Crystal record: V2CSn (P63/mmc)

V2CSn was derived from V2CGe (P63/mmc) by replacing Ge by Sn.

How was it computed?
We optimised the atoms and lattice with plane-wave r2SCAN in our DFT code, keeping the symmetry. For comparison we relaxed it with PBEsol (our DFT code).

Computing times, on virtual CPUs of a shared AMD EPYC server
Method | k-points | One run
r2SCAN (our DFT code) | 15×15×3 | 40 s on 1 CPU
PBEsol (our DFT code) | 15×15×3 | 29 s on 1 CPU
SCAN (GPAW) | 15×15×3 | not given
HSE06 (our DFT code) | 12×12×3 | 44 s on 6 CPUs
PBEsol+DMFT (w2dynamics) | 18×18×4 | not given
One run is the wall time to compute the 8-atom cell from scratch, at fixed geometry with those k-points, plus any analysis of its bands, orbitals and charges, which differs between methods. DMFT's k-points and times are for primitive cells, which can have fewer atoms, and one run covers its bands and all the iterations of its loop.

The formation energy's elemental references include diamond-cubic C. The resistivity is only the part that phonons cause in a perfect, ordered crystal, by the Boltzmann equation with harmonic phonons and no thermal expansion. In tests, half of 74 compounds measured 1.1 to 2 times r2SCAN's value, or 1.2 to 2.1 times PBEsol's, in part from their defects. A quarter measured more, carbides often several times as much, and a few about a third less than was computed. The mean over directions is the inverse of the mean conductivity, and is near a polycrystal's value.

Where are the atoms?
The crystal is hexagonal (P63/mmc). Its primitive cell in POSCAR format:
V2CSn
1.0
3.1138 0 0
-1.5569 2.6966 0
0 0 12.8427
C V Sn
2 4 2
Direct
0 0 0
0 0 0.5
0.3333 0.6667 0.5757
0.6667 0.3333 0.4243
0.6667 0.3333 0.0757
0.3333 0.6667 0.9243
0.3333 0.6667 0.25
0.6667 0.3333 0.75

What does the calculation predict?
Formation energy (eV/atom): r2SCAN gives −0.414, PBEsol gives −0.439
Volume per atom (Å³): r2SCAN gives 13.48, PBEsol gives 13.15
Resistivity from phonons at 300 K (mean over directions), in μΩ cm: r2SCAN gives 25.3, PBEsol gives 24.3
Bulk modulus (GPa): PBEsol gives 148

It has no band gap in r2SCAN, and the states at the Fermi level are mainly V d. It has none in HSE06 either. Dynamical mean-field theory (PBEsol+DMFT in w2dynamics; U = 4.9 eV and J = 0.64 eV on V d) describes the paramagnet at 600 K. Such results depend on U and J. The paramagnet is a Fermi liquid. It has a mass enhancement of 1.3 and no large unscreened d moment.

What has been measured?
The measured lattice constant a is 2.9792 Å (quoted by Hadi et al., 2020), while r2SCAN gives 3.114 Å. The measured lattice constant c is 13.4441 Å (quoted by Hadi et al., 2020), while r2SCAN gives 12.843 Å. The measured volume per atom is 12.92 Å³ (quoted by Hadi et al., 2020), while r2SCAN gives 13.48 Å³.

What is known of its stability?
At 0 K, r2SCAN finds no imaginary vibration in a supercell of 400 atoms.